Ba2SO5 (C2/m)

Ba2SO5 was derived from Pb2SO5 (C2/m) by replacing Pb by Ba.

Structure relaxed by PBE in the program Quantum ESPRESSO. Also run on that structure: the hybrid PBE0@PBE (GPAW). Relaxed separately: the machine-learned potential SevenNet-l3i5.

Computing times, on virtual CPUs of a shared server
Method | k-points | One run
PBE (Quantum ESPRESSO) | 5×5×4 | 4.4 min on 8 CPUs
PBE0@PBE (GPAW) | 3×3×2 | not given
SevenNet-l3i5 | n/a | under 1 s on 1 CPU
One run is the wall time to compute the 16-atom cell from scratch, at fixed geometry with those k-points, plus any analysis of its bands, orbitals and charges, which differs between methods.

The formation energy's elemental references include the S8 molecule.

The crystal is monoclinic (C2/m). Its primitive cell in POSCAR format:
Ba2SO5
1.0
-7.8635 -0.0454 -0.0828
-5.5841 -5.5366 -0.0828
2.957 1.2275 6.9458
O S Ba
10 2 4
Direct
0.2512 0.7488 0
0.7488 0.2512 0
0.2832 0.2832 0.7013
0.7168 0.7168 0.2987
0.0584 0.6445 0.2589
0.3555 0.9416 0.7411
0.1103 0.1103 0.4389
0.8897 0.8897 0.5611
0.6445 0.0584 0.2589
0.9416 0.3555 0.7411
0.1719 0.1719 0.6528
0.8281 0.8281 0.3472
0.4783 0.4783 0.7314
0.5217 0.5217 0.2686
0.849 0.849 0.8958
0.151 0.151 0.1042

S has 4 O at 1.49 to 1.51 Å.

At 0 K, SevenNet-l3i5 finds no imaginary vibration at the zone centre.

Property | Method and value
Band gap (eV) | PBE gives 3.47, PBE0@PBE gives 5.74
Formation energy (eV/atom) | PBE gives −2.294, SevenNet-l3i5 gives −2.294
Volume per atom (Å³) | PBE gives 18.69, SevenNet-l3i5 gives 18.52
Bulk modulus (GPa) | SevenNet-l3i5 gives 34
Harmonic-mean electron mass (m_e) | PBE gives 0.510

In PBE the gap is nearly direct; the valence edge is mainly O p.